Relaxed structures: Ir2HgGa

In Ir2HgGa, every Ir atom was replaced by Ni or Rh. Each began in the structure of Ir2HgGa, and the atoms and the lattice relaxed within its symmetry.

Ni2HgGa (P42/mmc), relaxed in r2SCAN (VASP):
{"group": "P4_2/mmc", "cell": {"a": 6.19, "c": 5.725}, "sites": [["Ga", "2b", 0.5, 0.5, 0], ["Ga", "2d", 0, 0.5, 0.5], ["Hg", "2a", 0, 0, 0], ["Hg", "2c", 0, 0.5, 0], ["Ni", "8n", 0.2739, 0.2739, 0.25]]}

Ni2HgGa (P42/mmc), relaxed in PBEsol (VASP):
{"group": "P4_2/mmc", "cell": {"a": 6.122, "c": 5.762}, "sites": [["Ga", "2b", 0.5, 0.5, 0], ["Ga", "2d", 0, 0.5, 0.5], ["Hg", "2a", 0, 0, 0], ["Hg", "2c", 0, 0.5, 0], ["Ni", "8n", 0.2724, 0.2724, 0.25]]}

Rh2HgGa (P42/mmc), relaxed in PBEsol (VASP):
{"group": "P4_2/mmc", "cell": {"a": 6.281, "c": 6.103}, "sites": [["Ga", "2b", 0.5, 0.5, 0], ["Ga", "2d", 0, 0.5, 0.5], ["Hg", "2a", 0, 0, 0], ["Hg", "2c", 0, 0.5, 0], ["Rh", "8n", 0.2667, 0.2667, 0.25]]}

Ni2HgGa (P42/mmc), held on the lattice of Ir2HgGa, relaxed in r2SCAN (VASP):
{"group": "P4_2/mmc", "cell": {"a": 6.383, "c": 6.146}, "sites": [["Ga", "2b", 0.5, 0.5, 0], ["Ga", "2d", 0, 0.5, 0.5], ["Hg", "2a", 0, 0, 0], ["Hg", "2c", 0, 0.5, 0], ["Ni", "8n", 0.2822, 0.2822, 0.25]]}

Ni2HgGa (P42/mmc), held on the lattice of Ir2HgGa, relaxed in PBEsol (VASP):
{"group": "P4_2/mmc", "cell": {"a": 6.345, "c": 6.117}, "sites": [["Ga", "2b", 0.5, 0.5, 0], ["Ga", "2d", 0, 0.5, 0.5], ["Hg", "2a", 0, 0, 0], ["Hg", "2c", 0, 0.5, 0], ["Ni", "8n", 0.2798, 0.2798, 0.25]]}
